Relaxed structures: SnGe5P6

Hydrostatic pressure was applied to SnGe5P6. The atoms and the lattice relaxed at each pressure.

SnGe5P6 (Cm), at 1.5 GPa, relaxed in r2SCAN+D3(BJ):
{"group": "Cm", "cell": {"a": 6.325, "b": 10.954, "c": 7.78, "beta": 105.69}, "sites": [["Ge", "2a", 0.3918, 0, 0.176], ["Ge", "4b", 0.2798, 0.3335, 0.8382], ["Ge", "4b", 0.3882, 0.3335, 0.165], ["P", "2a", 0.0889, 0.5, 0.6903], ["P", "2a", 0.0979, 0, 0.3063], ["P", "4b", 0.0512, 0.1795, 0.6905], ["P", "4b", 0.1035, 0.3313, 0.3054], ["Sn", "2a", 0.2762, 0, 0.8291]]}

SnGe5P6 (Cm), at 1.5 GPa, relaxed in rVV10:
{"group": "Cm", "cell": {"a": 6.456, "b": 11.164, "c": 7.844, "beta": 105.88}, "sites": [["Ge", "2a", 0.2736, 0, 0.8208], ["Ge", "4b", 0.2773, 0.3334, 0.8319], ["Ge", "4b", 0.3883, 0.3334, 0.1652], ["P", "2a", 0.0668, 0.5, 0.6887], ["P", "2a", 0.0803, 0, 0.3148], ["P", "4b", 0.0611, 0.1686, 0.689], ["P", "4b", 0.1173, 0.3208, 0.3149], ["Sn", "2a", 0.3914, 0, 0.1736]]}

SnGe5P6 (Cm), at 1.5 GPa, relaxed in HSE06+D3(BJ):
{"group": "Cm", "cell": {"a": 6.274, "b": 10.865, "c": 7.581, "beta": 105.98}, "sites": [["Ge", "2a", 0.274, 0, 0.8209], ["Ge", "4b", 0.2773, 0.3335, 0.8313], ["Ge", "4b", 0.3878, 0.3335, 0.1648], ["P", "2a", 0.066, 0.5, 0.6862], ["P", "2a", 0.0805, 0, 0.3174], ["P", "4b", 0.0608, 0.1686, 0.6871], ["P", "4b", 0.1179, 0.3205, 0.3172], ["Sn", "2a", 0.3918, 0, 0.1749]]}

SnGe5P6 (Cm), at 3 GPa, relaxed in r2SCAN+D3(BJ):
{"group": "Cm", "cell": {"a": 6.293, "b": 10.889, "c": 7.646, "beta": 105.89}, "sites": [["Ge", "2a", 0.274, 0, 0.8215], ["Ge", "4b", 0.2776, 0.3335, 0.8326], ["Ge", "4b", 0.3877, 0.3335, 0.1639], ["P", "2a", 0.0668, 0.5, 0.6886], ["P", "2a", 0.0796, 0, 0.315], ["P", "4b", 0.0613, 0.1687, 0.6895], ["P", "4b", 0.1175, 0.3204, 0.3148], ["Sn", "2a", 0.3913, 0, 0.1733]]}

SnGe5P6 (Cm), at 3 GPa, relaxed in rVV10:
{"group": "Cm", "cell": {"a": 6.414, "b": 11.088, "c": 7.733, "beta": 106.04}, "sites": [["Ge", "2a", 0.273, 0, 0.819], ["Ge", "4b", 0.2767, 0.3334, 0.8305], ["Ge", "4b", 0.3888, 0.3334, 0.1667], ["P", "2a", 0.0653, 0.5, 0.6846], ["P", "2a", 0.0819, 0, 0.3189], ["P", "4b", 0.0595, 0.1687, 0.6851], ["P", "4b", 0.1189, 0.3208, 0.319], ["Sn", "2a", 0.392, 0, 0.175]]}

SnGe5P6 (Cm), at 3 GPa, relaxed in HSE06+D3(BJ):
{"group": "Cm", "cell": {"a": 6.238, "b": 10.802, "c": 7.489, "beta": 106.08}, "sites": [["Ge", "2a", 0.3932, 0, 0.1809], ["Ge", "4b", 0.2784, 0.3335, 0.8339], ["Ge", "4b", 0.3898, 0.3336, 0.1699], ["P", "2a", 0.0848, 0.5, 0.6787], ["P", "2a", 0.1017, 0, 0.3176], ["P", "4b", 0.0475, 0.1795, 0.679], ["P", "4b", 0.1071, 0.3313, 0.3165], ["Sn", "2a", 0.2745, 0, 0.8241]]}

SnGe5P6 (Cm), at 6 GPa, relaxed in r2SCAN+D3(BJ):
{"group": "Cm", "cell": {"a": 6.228, "b": 10.769, "c": 7.477, "beta": 106.1}, "sites": [["Ge", "2a", 0.3938, 0, 0.182], ["Ge", "4b", 0.2781, 0.3334, 0.8335], ["Ge", "4b", 0.3898, 0.3335, 0.1695], ["P", "2a", 0.0845, 0.5, 0.6782], ["P", "2a", 0.1017, 0, 0.3179], ["P", "4b", 0.0468, 0.1795, 0.6783], ["P", "4b", 0.1079, 0.3311, 0.3171], ["Sn", "2a", 0.2748, 0, 0.8251]]}

SnGe5P6 (Cm), at 6 GPa, relaxed in rVV10:
{"group": "Cm", "cell": {"a": 6.337, "b": 10.949, "c": 7.576, "beta": 106.24}, "sites": [["Ge", "2a", 0.2719, 0, 0.816], ["Ge", "4b", 0.2759, 0.3335, 0.8291], ["Ge", "4b", 0.3897, 0.3334, 0.1686], ["P", "2a", 0.0634, 0.5, 0.6788], ["P", "2a", 0.0847, 0, 0.3248], ["P", "4b", 0.0569, 0.169, 0.6797], ["P", "4b", 0.1213, 0.3209, 0.325], ["Sn", "2a", 0.3926, 0, 0.1757]]}

SnGe5P6 (Cm), at 6 GPa, relaxed in HSE06+D3(BJ):
{"group": "Cm", "cell": {"a": 6.175, "b": 10.68, "c": 7.352, "beta": 106.23}, "sites": [["Ge", "2a", 0.2724, 0, 0.8161], ["Ge", "4b", 0.2762, 0.3336, 0.8284], ["Ge", "4b", 0.3891, 0.3335, 0.1682], ["P", "2a", 0.0632, 0.5, 0.6767], ["P", "2a", 0.0843, 0, 0.3273], ["P", "4b", 0.0572, 0.1689, 0.6777], ["P", "4b", 0.1214, 0.3206, 0.3272], ["Sn", "2a", 0.3926, 0, 0.1769]]}
